Relaxed structures: CsPbI3

Biaxial strain was applied to CsPbI3 in the (001) plane. Positive strain is tensile. The atoms and the rest of the lattice relaxed, so that the only stress is the imposed one.

CsPbI3 (Cmcm), relaxed in WC (Quantum ESPRESSO):
{"group": "Cmcm", "cell": {"a": 4.693, "b": 15.276, "c": 12.301}, "sites": [["Cs", "4c", 0, 0.2491, 0.75], ["I", "4c", 0, 0.0545, 0.25], ["I", "8f", 0, 0.3586, 0.0388], ["Pb", "4a", 0, 0, 0]]}

CsPbI3 (Cmcm), relaxed in MS2 (VASP):
{"group": "Cmcm", "cell": {"a": 4.753, "b": 15.806, "c": 12.347}, "sites": [["Cs", "4c", 0, 0.2518, 0.75], ["I", "4c", 0, 0.0533, 0.25], ["I", "8f", 0, 0.3642, 0.0414], ["Pb", "4a", 0, 0, 0]]}

CsPbI3 (Cmcm), -0.8% biaxial strain in the (001) plane, relaxed in r2SCAN (VASP):
{"group": "Cmcm", "cell": {"a": 4.744, "b": 15.716, "c": 12.477}, "sites": [["Cs", "4c", 0, 0.251, 0.75], ["I", "4c", 0, 0.0531, 0.25], ["I", "8f", 0, 0.3616, 0.0413], ["Pb", "4a", 0, 0, 0]]}

CsPbI3 (Cmcm), -0.8% biaxial strain in the (001) plane, relaxed in PBEsol (VASP):
{"group": "Cmcm", "cell": {"a": 4.664, "b": 15.242, "c": 12.344}, "sites": [["Cs", "4c", 0, 0.2495, 0.75], ["I", "4c", 0, 0.0525, 0.25], ["I", "8f", 0, 0.3583, 0.0388], ["Pb", "4a", 0, 0, 0]]}

CsPbI3 (Cmcm), -0.8% biaxial strain in the (001) plane, relaxed in WC (Quantum ESPRESSO):
{"group": "Cmcm", "cell": {"a": 4.656, "b": 15.154, "c": 12.364}, "sites": [["Cs", "4c", 0, 0.2489, 0.75], ["I", "4c", 0, 0.0521, 0.25], ["I", "8f", 0, 0.357, 0.0379], ["Pb", "4a", 0, 0, 0]]}

CsPbI3 (Cmcm), +0.8% biaxial strain in the (001) plane, relaxed in r2SCAN (VASP):
{"group": "Cmcm", "cell": {"a": 4.821, "b": 15.97, "c": 12.339}, "sites": [["Cs", "4c", 0, 0.2512, 0.75], ["I", "4c", 0, 0.0578, 0.25], ["I", "8f", 0, 0.3649, 0.0437], ["Pb", "4a", 0, 0, 0]]}

CsPbI3 (Cmcm), +0.8% biaxial strain in the (001) plane, relaxed in PBEsol (VASP):
{"group": "Cmcm", "cell": {"a": 4.74, "b": 15.488, "c": 12.211}, "sites": [["Cs", "4c", 0, 0.25, 0.75], ["I", "4c", 0, 0.0573, 0.25], ["I", "8f", 0, 0.3617, 0.041], ["Pb", "4a", 0, 0, 0]]}

CsPbI3 (Cmcm), +0.8% biaxial strain in the (001) plane, relaxed in WC (Quantum ESPRESSO):
{"group": "Cmcm", "cell": {"a": 4.731, "b": 15.398, "c": 12.236}, "sites": [["Cs", "4c", 0, 0.2493, 0.75], ["I", "4c", 0, 0.0569, 0.25], ["I", "8f", 0, 0.3603, 0.0399], ["Pb", "4a", 0, 0, 0]]}

CsPbI3 (Cmcm), +1.6% biaxial strain in the (001) plane, relaxed in r2SCAN (VASP):
{"group": "Cmcm", "cell": {"a": 4.859, "b": 16.097, "c": 12.269}, "sites": [["Cs", "4c", 0, 0.2513, 0.75], ["I", "4c", 0, 0.0601, 0.25], ["I", "8f", 0, 0.3666, 0.045], ["Pb", "4a", 0, 0, 0]]}

CsPbI3 (Cmcm), +1.6% biaxial strain in the (001) plane, relaxed in PBEsol (VASP):
{"group": "Cmcm", "cell": {"a": 4.777, "b": 15.611, "c": 12.142}, "sites": [["Cs", "4c", 0, 0.2501, 0.75], ["I", "4c", 0, 0.0597, 0.25], ["I", "8f", 0, 0.3635, 0.0422], ["Pb", "4a", 0, 0, 0]]}

CsPbI3 (Cmcm), +1.6% biaxial strain in the (001) plane, relaxed in WC (Quantum ESPRESSO):
{"group": "Cmcm", "cell": {"a": 4.768, "b": 15.521, "c": 12.168}, "sites": [["Cs", "4c", 0, 0.2495, 0.75], ["I", "4c", 0, 0.0594, 0.25], ["I", "8f", 0, 0.3621, 0.0411], ["Pb", "4a", 0, 0, 0]]}

CsPbI3 (Cmcm), +1.6% biaxial strain in the (001) plane, relaxed in MS2 (VASP):
{"group": "Cmcm", "cell": {"a": 4.829, "b": 16.059, "c": 12.215}, "sites": [["Cs", "4c", 0, 0.2521, 0.75], ["I", "4c", 0, 0.0579, 0.25], ["I", "8f", 0, 0.3676, 0.0439], ["Pb", "4a", 0, 0, 0]]}

CsPbI3 (Cmcm), +1.6% biaxial strain in the (001) plane, other dimensions held, relaxed in r2SCAN (VASP):
{"group": "Cmcm", "cell": {"a": 4.859, "b": 16.097, "c": 12.409}, "sites": [["Cs", "4c", 0, 0.2521, 0.75], ["I", "4c", 0, 0.0576, 0.25], ["I", "8f", 0, 0.3663, 0.0437], ["Pb", "4a", 0, 0, 0]]}

CsPbI3 (Cmcm), +1.6% biaxial strain in the (001) plane, other dimensions held, relaxed in PBEsol (VASP):
{"group": "Cmcm", "cell": {"a": 4.777, "b": 15.611, "c": 12.278}, "sites": [["Cs", "4c", 0, 0.2511, 0.75], ["I", "4c", 0, 0.057, 0.25], ["I", "8f", 0, 0.3632, 0.0411], ["Pb", "4a", 0, 0, 0]]}

CsPbI3 (Cmcm), +1.6% biaxial strain in the (001) plane, other dimensions held, relaxed in WC (Quantum ESPRESSO):
{"group": "Cmcm", "cell": {"a": 4.768, "b": 15.521, "c": 12.301}, "sites": [["Cs", "4c", 0, 0.2504, 0.75], ["I", "4c", 0, 0.0567, 0.25], ["I", "8f", 0, 0.3618, 0.04], ["Pb", "4a", 0, 0, 0]]}
